Crystal record: Ti5AlMo3Ni3 (Cmm2)

This crystal was built from Ti2MoCu (P4/mmm) by replacing Cu by Ni, then replacing 16.7% of the Ti by Al in an ordered pattern.

How was it computed?
Structure relaxed by r2SCAN in a DFT program. Relaxed separately: the hybrid HISS and PBEsol.

Computing times, on virtual CPUs of a shared AMD EPYC server
Method | k-points | One run
r2SCAN | 7×5×7 | 1.9 min on 1 CPU
PBEsol | 7×5×7 | 72 s on 1 CPU
r2SCAN (second run) | 7×5×7 | 73 s on 1 CPU
HISS | 7×5×7 | 3.4 min on 8 CPUs
One run is the wall time to compute the 12-atom cell from scratch, at fixed geometry with those k-points, plus any analysis of its bands, orbitals and charges, which differs between methods.

The properties listed below are for a state with no moment on Ni. HISS tends to make a metal's bands too wide and its moments too large, so a GGA is often nearer to measurement. HISS is a doubly range-separated hybrid on PBE, with exact exchange only at middle range. The density of states is a broadened average over interpolated bands, and can be 20% or more from the value at the Fermi level itself.

Where are the atoms?
The crystal is orthorhombic (Cmm2). Its primitive cell in POSCAR format:
Ti5AlMo3Ni3
1.0
-3.0798 -3.0798 0
0 0 -6.0626
3.0889 -6.1687 0
Al Ti Ni Mo
1 5 3 3
Direct
0 0.7323 0
0.3384 0.7486 0.3231
0.6616 0.7486 0.6769
0 0.2627 0
0.3336 0.2541 0.3329
0.6664 0.2541 0.6671
0.5 0.4969 0
0.8319 0.5006 0.3361
0.1681 0.5006 0.6639
0.5 0.005 0
0.8335 0.9982 0.333
0.1665 0.9982 0.667

What does the calculation predict?
Property | r2SCAN | HISS | PBEsol
Formation energy (eV/atom) | −0.285 | n/a | −0.298
Volume per atom (Å³) | 14.40 | 14.29 | 14.11
Bulk modulus (GPa) | n/a | n/a | 175
Density of states within 0.4 eV of E_F (states/eV per atom) | 0.84 | 0.56 | 0.88
Shear modulus (GPa) | n/a | n/a | 53

It has no band gap in r2SCAN, and the states at the Fermi level are mainly Ti d and Mo d. It has none in HISS either. The force field EAM disagrees on the volume per atom, giving 15.51 Å³.

What is known of its stability?
At 0 K, r2SCAN finds no imaginary vibration at the zone centre.